MgGdCu2 (Fm-3m)

MgGdCu2 was modelled from MgYCu2 (Fm-3m) by replacing Y by Gd.

PBEsol: plane-wave DFT (our DFT code), gave the structure
HSE06: hybrid DFT (our DFT code), relaxed for itself
SevenNet-l3i5: machine-learned potential, relaxed for itself

Computing times, on virtual CPUs of a shared AMD EPYC server
Method | k-points | One run
PBEsol (our DFT code) | 10×10×10 | 29 s on 1 CPU
r2SCAN (VASP) | 10×10×10 | not given
HSE06 (our DFT code) | 8×8×8 | 37 s on 8 CPUs
HISS (our DFT code) | 8×8×8 | 35 s on 8 CPUs
SevenNet-l3i5 | n/a | under 1 s on 1 CPU
One run is the wall time to compute the 4-atom cell from scratch, at fixed geometry with those k-points, plus any analysis of its bands, orbitals and charges, which differs between methods.

PBEsol: Without U the 4f levels lie too near the Fermi level. HSE06: An open 4f shell can settle in one of several states, which need not be the lowest. HSE06 tends to make a metal's bands too wide and its moments too large, so a GGA is often nearer to measurement. The density of states is a broadened average over interpolated bands, and can be 20% or more from the value at the Fermi level itself. Bulk MgGdCu2 was computed with parallel spins. At its relaxed geometry under PBEsol, the lower of two antiparallel starts ends within 15 meV per magnetic atom, so the true order is left open.

data_MgGdCu2
_symmetry_space_group_name_H-M 'Fm-3m'
_symmetry_Int_Tables_number 225
_cell_length_a 6.592
_cell_length_b 6.592
_cell_length_c 6.592
_cell_angle_alpha 90
_cell_angle_beta 90
_cell_angle_gamma 90
loop_
_atom_site_label
_atom_site_fract_x
_atom_site_fract_y
_atom_site_fract_z
Mg1 0 0 0.5
Cu1 0.25 0.25 0.25
Gd1 0 0 0

Property | PBEsol | HSE06 | SevenNet-l3i5
Formation energy (eV/atom) | −0.159 | −0.166 | −0.191
Spin moment per atom (μB) | 1.83 | 1.98 | n/a
Volume per atom (Å³) | 17.90 | 19.17 | 18.60
Bulk modulus (GPa) | 75 | 65 | 67
Density of states at E_F (states/eV per atom) | 0.78 | 0.44 | n/a
Shear modulus (GPa) | 22 | 24 | 24

It has no band gap in PBEsol. It has none in HSE06 or HISS either.

At 0 K, PBEsol finds no imaginary vibration at the zone centre.